Computed properties of TaMoIr6 (P-6m2)

This crystal was modelled from NbIr3 (P63/mmc) by making a 1 + 1 superlattice of Nb and Ta (0001) planes, then replacing Nb by Mo.

VASP relaxed the cell in r2SCAN, with PBE PAW potentials (Mo_sv, Ta_pv, Ir), a 500 eV cutoff, Gaussian smearing of 0.1 eV. A copy was also relaxed with the machine-learned potential MACE-MPA-0.

Computing times, on virtual CPUs of a shared Intel Xeon server
Method | k-points | One run
r2SCAN (VASP) | 8×8×8 | not given
r2SCAN (GPAW) | 8×8×8 | 2.8 min on 8 CPUs
OFR2 (VASP) | 8×8×8 | not given
MACE-MPA-0 | n/a | under 1 s on 1 CPU
One run is the wall time to compute the 8-atom cell from scratch, at fixed geometry with those k-points, plus any analysis of its bands, orbitals and charges, which differs between methods.

The density of states is a broadened average over interpolated bands, and can be 20% or more from the value at the Fermi level itself.

Property | r2SCAN | MACE-MPA-0
Formation energy (eV/atom) | −0.553 | −0.465
Volume per atom (Å³) | 14.67 | 14.80
Bulk modulus (GPa) | n/a | 372
Density of states at E_F (states/eV per atom) | 0.46 | n/a

It has no band gap in r2SCAN, and the states at the Fermi level are mainly Ir d.

At 0 K, MACE-MPA-0 finds no imaginary vibration in a supercell of 64 atoms.

The crystal is hexagonal (P-6m2). Its primitive cell in POSCAR format:
TaMoIr6
1.0
0 0 -4.4253
5.5339 0 0
-2.7669 -4.7925 0
Ta Mo Ir
1 1 6
Direct
0.75 0.6667 0.3333
0.25 0.3333 0.6667
0.75 0.1674 0.3347
0.25 0.8368 0.6736
0.25 0.3264 0.1632
0.75 0.6653 0.8326
0.75 0.1674 0.8326
0.25 0.8368 0.1632